Relaxed structures: Ti4Mn3Fe

A uniaxial stress strained Ti4Mn3Fe along [001]. Positive strain is tensile. The atoms and the rest of the lattice relaxed, so that the only stress is the imposed one.

Ti4Mn3Fe (I4/mmm), relaxed in r2SCAN (VASP):
{"group": "I4/mmm", "cell": {"a": 4.184, "c": 23.64}, "sites": [["Fe", "4e", 0, 0, 0.1251], ["Mn", "2a", 0, 0, 0], ["Mn", "2b", 0, 0, 0.5], ["Mn", "4e", 0, 0, 0.2506], ["Mn", "4e", 0, 0, 0.3752], ["Ti", "8g", 0, 0.5, 0.0626], ["Ti", "8g", 0, 0.5, 0.1874]]}

Ti4Mn3Fe (I4/mmm), relaxed in PBEsol (VASP):
{"group": "I4/mmm", "cell": {"a": 4.146, "c": 23.431}, "sites": [["Fe", "4e", 0, 0, 0.1251], ["Mn", "2a", 0, 0, 0], ["Mn", "2b", 0, 0, 0.5], ["Mn", "4e", 0, 0, 0.2506], ["Mn", "4e", 0, 0, 0.3752], ["Ti", "8g", 0, 0.5, 0.0626], ["Ti", "8g", 0, 0.5, 0.1874]]}

Ti4Mn3Fe (I4/mmm), -1.6% uniaxial strain along [001], relaxed in r2SCAN (VASP):
{"group": "I4/mmm", "cell": {"a": 4.2, "c": 23.261}, "sites": [["Fe", "4e", 0, 0, 0.1251], ["Mn", "2a", 0, 0, 0], ["Mn", "2b", 0, 0, 0.5], ["Mn", "4e", 0, 0, 0.2507], ["Mn", "4e", 0, 0, 0.3752], ["Ti", "8g", 0, 0.5, 0.0626], ["Ti", "8g", 0, 0.5, 0.1874]]}

Ti4Mn3Fe (I4/mmm), -1.6% uniaxial strain along [001], relaxed in PBEsol (VASP):
{"group": "I4/mmm", "cell": {"a": 4.162, "c": 23.056}, "sites": [["Fe", "4e", 0, 0, 0.1252], ["Mn", "2a", 0, 0, 0], ["Mn", "2b", 0, 0, 0.5], ["Mn", "4e", 0, 0, 0.2506], ["Mn", "4e", 0, 0, 0.3753], ["Ti", "8g", 0, 0.5, 0.0625], ["Ti", "8g", 0, 0.5, 0.1875]]}

Ti4Mn3Fe (I4/mmm), -0.8% uniaxial strain along [001], relaxed in r2SCAN (VASP):
{"group": "I4/mmm", "cell": {"a": 4.192, "c": 23.45}, "sites": [["Fe", "4e", 0, 0, 0.1251], ["Mn", "2a", 0, 0, 0], ["Mn", "2b", 0, 0, 0.5], ["Mn", "4e", 0, 0, 0.2506], ["Mn", "4e", 0, 0, 0.3752], ["Ti", "8g", 0, 0.5, 0.0626], ["Ti", "8g", 0, 0.5, 0.1874]]}

Ti4Mn3Fe (I4/mmm), -0.8% uniaxial strain along [001], relaxed in PBEsol (VASP):
{"group": "I4/mmm", "cell": {"a": 4.154, "c": 23.243}, "sites": [["Fe", "4e", 0, 0, 0.1251], ["Mn", "2a", 0, 0, 0], ["Mn", "2b", 0, 0, 0.5], ["Mn", "4e", 0, 0, 0.2506], ["Mn", "4e", 0, 0, 0.3752], ["Ti", "8g", 0, 0.5, 0.0626], ["Ti", "8g", 0, 0.5, 0.1874]]}

Ti4Mn3Fe (I4/mmm), +0.8% uniaxial strain along [001], relaxed in r2SCAN (VASP):
{"group": "I4/mmm", "cell": {"a": 4.176, "c": 23.828}, "sites": [["Fe", "4e", 0, 0, 0.1251], ["Mn", "2a", 0, 0, 0], ["Mn", "2b", 0, 0, 0.5], ["Mn", "4e", 0, 0, 0.2507], ["Mn", "4e", 0, 0, 0.3752], ["Ti", "8g", 0, 0.5, 0.0626], ["Ti", "8g", 0, 0.5, 0.1873]]}

Ti4Mn3Fe (I4/mmm), +0.8% uniaxial strain along [001], relaxed in PBEsol (VASP):
{"group": "I4/mmm", "cell": {"a": 4.139, "c": 23.618}, "sites": [["Fe", "4e", 0, 0, 0.1251], ["Mn", "2a", 0, 0, 0], ["Mn", "2b", 0, 0, 0.5], ["Mn", "4e", 0, 0, 0.2506], ["Mn", "4e", 0, 0, 0.3752], ["Ti", "8g", 0, 0.5, 0.0626], ["Ti", "8g", 0, 0.5, 0.1874]]}

Ti4Mn3Fe (I4/mmm), +1.6% uniaxial strain along [001], relaxed in r2SCAN (VASP):
{"group": "I4/mmm", "cell": {"a": 4.168, "c": 24.018}, "sites": [["Fe", "4e", 0, 0, 0.125], ["Mn", "2a", 0, 0, 0], ["Mn", "2b", 0, 0, 0.5], ["Mn", "4e", 0, 0, 0.2507], ["Mn", "4e", 0, 0, 0.3751], ["Ti", "8g", 0, 0.5, 0.0627], ["Ti", "8g", 0, 0.5, 0.1873]]}

Ti4Mn3Fe (I4/mmm), +1.6% uniaxial strain along [001], relaxed in PBEsol (VASP):
{"group": "I4/mmm", "cell": {"a": 4.131, "c": 23.805}, "sites": [["Fe", "4e", 0, 0, 0.1251], ["Mn", "2a", 0, 0, 0], ["Mn", "2b", 0, 0, 0.5], ["Mn", "4e", 0, 0, 0.2506], ["Mn", "4e", 0, 0, 0.3751], ["Ti", "8g", 0, 0.5, 0.0626], ["Ti", "8g", 0, 0.5, 0.1874]]}

Ti4Mn3Fe (I4/mmm), +1.6% uniaxial strain along [001], other dimensions held, relaxed in r2SCAN (VASP):
{"group": "I4/mmm", "cell": {"a": 4.184, "c": 24.018}, "sites": [["Fe", "4e", 0, 0, 0.125], ["Mn", "2a", 0, 0, 0], ["Mn", "2b", 0, 0, 0.5], ["Mn", "4e", 0, 0, 0.2507], ["Mn", "4e", 0, 0, 0.3751], ["Ti", "8g", 0, 0.5, 0.0627], ["Ti", "8g", 0, 0.5, 0.1873]]}

Ti4Mn3Fe (I4/mmm), +1.6% uniaxial strain along [001], other dimensions held, relaxed in PBEsol (VASP):
{"group": "I4/mmm", "cell": {"a": 4.146, "c": 23.805}, "sites": [["Fe", "4e", 0, 0, 0.1251], ["Mn", "2a", 0, 0, 0], ["Mn", "2b", 0, 0, 0.5], ["Mn", "4e", 0, 0, 0.2506], ["Mn", "4e", 0, 0, 0.3751], ["Ti", "8g", 0, 0.5, 0.0626], ["Ti", "8g", 0, 0.5, 0.1874]]}
